Relaxed structures: Mg6CoSn2

One point defect at a time was put into Mg6CoSn2: Sn-on-Mg antisite (13-fold site); Sn-on-Mg antisite (8-fold site); Sn interstitial. The perfect cell has 27 atoms. Its lattice was held, and the atoms relaxed.

Mg6CoSn2 (P-62m), relaxed in PBEsol:
{"group": "P-62m", "cell": {"a": 8.02, "c": 3.295}, "sites": [["Co", "1a", 0, 0, 0], ["Mg", "3f", 0, 0.6459, 0], ["Mg", "3g", 0, 0.2481, 0.5], ["Sn", "2d", "1/3", "2/3", 0.5]]}

A neutral Sn interstitial in Mg6CoSn2 (P-62m), 27-atom cell, spin-polarized, relaxed in PBEsol:
28
Lattice="8.02 0 0 -4.01 6.9455 0 0 0 9.8856" pbc="T T T"
Co 0.162 0 0.049
Mg 1.402 2.15 1.183
Mg -2.608 4.795 1.183
Mg 5.87 0 1.487
Sn 4.164 2.346 1.649
Sn 0.154 4.6 1.649
Sn 0.442 0 2.526
Mg 3.241 0 3.234
Mg 6.437 2.253 3.488
Mg 2.427 4.693 3.488
Co 7.323 0 4.595
Sn 3.787 2.408 4.927
Sn -0.223 4.537 4.927
Mg 1.014 1.843 4.951
Mg 5.024 5.102 4.951
Mg 5.204 0 5.542
Mg 2.59 0 6.595
Mg 6.591 2.362 6.55
Mg 2.581 4.584 6.55
Co 7.969 0 6.652
Sn 4.058 2.304 8.144
Sn 0.048 4.641 8.144
Mg 1.022 1.762 8.173
Mg -2.988 5.184 8.173
Mg 6.109 0 8.379
Mg 2.94 0 9.764
Mg -1.279 2.403 9.842
Mg 2.731 4.543 9.842
